Computed properties of In2SnSe (I-42d)

The starting structure is a calculated one from the Alexandria database (agm002889332).

How was it computed?
The geometry is from r2SCAN (VASP, 450 eV cutoff) under symmetry constraints. Single-point runs followed with TASK (VASP). Values from PBEsol (GPAW) and the machine-learned potential PET-OMat-S+D3(BJ) follow a separate relaxation.

Computing times, on virtual CPUs of a shared Intel Xeon server
Method | k-points | One run
r2SCAN (VASP) | 6×6×6 | not given
r2SCAN (GPAW) | 6×6×6 | 5.9 min on 8 CPUs
PBEsol (GPAW) | 6×6×6 | 5.2 min on 2 CPUs
SCAN (VASP) | 6×6×6 | not given
TASK (VASP) | 6×6×6 | not given
PET-OMat-S+D3(BJ) | n/a | under 1 s on 1 CPU
One run is the wall time to compute the 8-atom cell from scratch, at fixed geometry with those k-points, plus any analysis of its bands, orbitals and charges, which differs between methods.

TASK is a meta-GGA for band gaps, whose exchange depends strongly on the kinetic energy density, with LDA correlation.

What does the calculation predict?
Property | Method and value
Band gap (eV) | r2SCAN gives 0.00, PBEsol gives 0.00, TASK gives 0.15
Formation energy (eV/atom) | r2SCAN gives −0.309, PBEsol gives −0.180, PET-OMat-S+D3(BJ) gives −0.174
Volume per atom (Å³) | r2SCAN gives 33.16, PBEsol gives 32.27, PET-OMat-S+D3(BJ) gives 33.15
Bulk modulus (GPa) | PET-OMat-S+D3(BJ) gives 39

It has no band gap in r2SCAN.

What is known of its stability?
At 0 K, PET-OMat-S+D3(BJ) finds no imaginary vibration in a supercell of 64 atoms.

Where are the atoms?
The crystal is tetragonal (I-42d). Its primitive cell in POSCAR format:
In2SnSe
1.0
-3.1899 3.1899 6.5173
3.1899 -3.1899 6.5173
3.1899 3.1899 -6.5173
Se In Sn
2 4 2
Direct
0.25 0.75 0.5
0.5 0.5 0
0.6231 0.625 0.4981
0.375 0.8731 0.9981
0.1269 0.125 0.5019
0.875 0.3769 0.0019
0.75 0.25 0.5
0 0 0